Relaxed structures: Hf5In3

One point defect at a time was put into Hf5In3: In vacancy (next to 8 Hf and 4 In); Hf vacancy (site 1 of 3); Hf vacancy (site 2 of 3). The perfect cell has 32 atoms. Its lattice was held, and the atoms relaxed.

A neutral In vacancy (next to 8 Hf and 4 In) in Hf5In3 (Cmmm), 32-atom cell, relaxed in r2SCAN:
{"group": "Fmmm", "cell": {"a": 8.82, "b": 17.432, "c": 18.006}, "sites": [["Hf", "8h", 0, 0.249, 0], ["Hf", "8i", 0, 0, 0.2475], ["Hf", "16j", 0.25, 0.25, 0.1182], ["Hf", "16m", 0, 0.1251, 0.1232], ["Hf", "16m", 0, 0.1261, 0.3756], ["Hf", "16n", 0.246, 0, 0.3695], ["In", "4b", 0, 0, 0.5], ["In", "8c", 0, 0.25, 0.25], ["In", "16k", 0.25, 0.1262, 0.25], ["In", "16o", 0.245, 0.1217, 0]]}

A neutral In vacancy (next to 8 Hf and 4 In) in Hf5In3 (Cmmm), 32-atom cell, relaxed in PBEsol:
{"group": "Fmmm", "cell": {"a": 8.729, "b": 17.293, "c": 17.828}, "sites": [["Hf", "8h", 0, 0.249, 0], ["Hf", "8i", 0, 0, 0.2477], ["Hf", "16j", 0.25, 0.25, 0.1183], ["Hf", "16m", 0, 0.1249, 0.1231], ["Hf", "16m", 0, 0.126, 0.3758], ["Hf", "16n", 0.2461, 0, 0.3693], ["In", "4b", 0, 0, 0.5], ["In", "8c", 0, 0.25, 0.25], ["In", "16k", 0.25, 0.1266, 0.25], ["In", "16o", 0.2446, 0.1209, 0]]}

A neutral Hf vacancy (site 1 of 3) in Hf5In3 (Cmmm), 32-atom cell, relaxed in r2SCAN:
{"group": "Fmmm", "cell": {"a": 8.82, "b": 17.432, "c": 18.006}, "sites": [["Hf", "4b", 0, 0, 0.5], ["Hf", "8c", 0, 0.25, 0.25], ["Hf", "16j", 0.25, 0.25, 0.13], ["Hf", "16m", 0, 0.1233, 0.3746], ["Hf", "16m", 0, 0.1267, 0.1256], ["Hf", "16n", 0.2479, 0, 0.116], ["In", "8h", 0, 0.2475, 0.5], ["In", "8i", 0, 0, 0.2492], ["In", "16k", 0.25, 0.1237, 0.25], ["In", "16o", 0.2468, 0.1247, 0]]}

A neutral Hf vacancy (site 1 of 3) in Hf5In3 (Cmmm), 32-atom cell, relaxed in PBEsol:
{"group": "Fmmm", "cell": {"a": 8.729, "b": 17.293, "c": 17.828}, "sites": [["Hf", "4b", 0, 0, 0.5], ["Hf", "8c", 0, 0.25, 0.25], ["Hf", "16j", 0.25, 0.25, 0.13], ["Hf", "16m", 0, 0.1234, 0.3749], ["Hf", "16m", 0, 0.1267, 0.1257], ["Hf", "16n", 0.2478, 0, 0.1165], ["In", "8h", 0, 0.2478, 0.5], ["In", "8i", 0, 0, 0.2493], ["In", "16k", 0.25, 0.1233, 0.25], ["In", "16o", 0.2461, 0.1247, 0]]}

A neutral Hf vacancy (site 2 of 3) in Hf5In3 (Cmmm), 32-atom cell, relaxed in r2SCAN:
{"group": "C2/m", "cell": {"a": 17.432, "b": 8.82, "c": 12.531, "beta": 134.07}, "sites": [["Hf", "2a", 0, 0, 0], ["Hf", "2b", 0, 0.5, 0], ["Hf", "2d", 0, 0.5, 0.5], ["Hf", "4i", 0.0005, 0.5, 0.2513], ["Hf", "4i", 0.0033, 0, 0.7535], ["Hf", "4i", 0.2494, 0, 0.9996], ["Hf", "4i", 0.2495, 0.5, 0.5023], ["Hf", "8j", 0.1178, 0.246, 0.489], ["Hf", "8j", 0.1207, 0.2512, 0.9897], ["In", "4i", 0.2415, 0, 0.7402], ["In", "4i", 0.2498, 0.5, 0.7503], ["In", "8j", 0.1247, 0.251, 0.2505], ["In", "8j", 0.1249, 0.2503, 0.7478]]}

A neutral Hf vacancy (site 2 of 3) in Hf5In3 (Cmmm), 32-atom cell, relaxed in PBEsol:
{"group": "C2/m", "cell": {"a": 17.293, "b": 8.729, "c": 12.419, "beta": 134.13}, "sites": [["Hf", "2a", 0, 0, 0], ["Hf", "2b", 0, 0.5, 0], ["Hf", "2d", 0, 0.5, 0.5], ["Hf", "4i", 0.0008, 0.5, 0.2515], ["Hf", "4i", 0.0032, 0, 0.7533], ["Hf", "4i", 0.2492, 0.5, 0.5018], ["Hf", "4i", 0.2495, 0, 0.9996], ["Hf", "8j", 0.1176, 0.2457, 0.4886], ["Hf", "8j", 0.1208, 0.2511, 0.99], ["In", "4i", 0.2416, 0, 0.7402], ["In", "4i", 0.2498, 0.5, 0.7502], ["In", "8j", 0.1251, 0.2498, 0.7475], ["In", "8j", 0.1252, 0.251, 0.2504]]}
